Relaxed structures: Ag2ZnPbS4

Biaxial strain was applied to Ag2ZnPbS4 in the (100) plane. Positive strain is tensile. Indices refer to the conventional cell of the ordered crystal (I-42m). On the tetragonal axes of the simpler crystal in which Zn and Pb aren't told apart, (100) is of the type {110}. The atoms and the rest of the lattice relaxed, so that the only stress is the imposed one.

Ag2ZnPbS4 (I-42m), relaxed in PBE (VASP):
{"group": "I-42m", "cell": {"a": 5.696, "c": 12.011}, "sites": [["Ag", "4d", 0, 0.5, 0.25], ["Pb", "2b", 0, 0, 0.5], ["S", "8i", 0.2322, 0.2322, 0.8781], ["Zn", "2a", 0, 0, 0]]}

Ag2ZnPbS4 (I-42m), relaxed in PBE+D3(BJ) (Quantum ESPRESSO):
{"group": "I-42m", "cell": {"a": 5.597, "c": 11.917}, "sites": [["Ag", "4d", 0, 0.5, 0.25], ["Pb", "2b", 0, 0, 0.5], ["S", "8i", 0.2314, 0.2314, 0.8779], ["Zn", "2a", 0, 0, 0]]}

Ag2ZnPbS4 (I-42m), -1.2% biaxial strain in the (100) plane, relaxed in PBE (VASP):
{"group": "I222", "cell": {"a": 5.627, "b": 5.797, "c": 11.867}, "sites": [["Ag", "4j", 0, 0.5, 0.2503], ["Pb", "2c", 0, 0, 0.5], ["S", "8k", 0.2315, 0.2326, 0.1223], ["Zn", "2a", 0, 0, 0]]}

Ag2ZnPbS4 (I-42m), +1.2% biaxial strain in the (100) plane, relaxed in PBE (VASP):
{"group": "I222", "cell": {"a": 5.595, "b": 5.764, "c": 12.155}, "sites": [["Ag", "4j", 0, 0.5, 0.2504], ["Pb", "2c", 0, 0, 0.5], ["S", "8k", 0.2317, 0.2329, 0.8785], ["Zn", "2a", 0, 0, 0]]}

Ag2ZnPbS4 (I-42m), +2.4% biaxial strain in the (100) plane, relaxed in PBE (VASP):
{"group": "I222", "cell": {"a": 5.493, "b": 5.832, "c": 12.299}, "sites": [["Ag", "4j", 0, 0.5, 0.2509], ["Pb", "2c", 0, 0, 0.5], ["S", "8k", 0.2311, 0.2337, 0.8789], ["Zn", "2a", 0, 0, 0]]}

Ag2ZnPbS4 (I-42m), +2.4% biaxial strain in the (100) plane, relaxed in PBE+D3(BJ) (Quantum ESPRESSO):
{"group": "I222", "cell": {"a": 5.375, "b": 5.731, "c": 12.201}, "sites": [["Ag", "4j", 0, 0.5, 0.251], ["Pb", "2c", 0, 0, 0.5], ["S", "8k", 0.23, 0.233, 0.8786], ["Zn", "2a", 0, 0, 0]]}

Ag2ZnPbS4 (I-42m), +2.4% biaxial strain in the (100) plane, other dimensions held, relaxed in PBE (VASP):
{"group": "I222", "cell": {"a": 5.696, "b": 5.832, "c": 12.299}, "sites": [["Ag", "4j", 0, 0.5, 0.2504], ["Pb", "2c", 0, 0, 0.5], ["S", "8k", 0.2324, 0.2333, 0.879], ["Zn", "2a", 0, 0, 0]]}
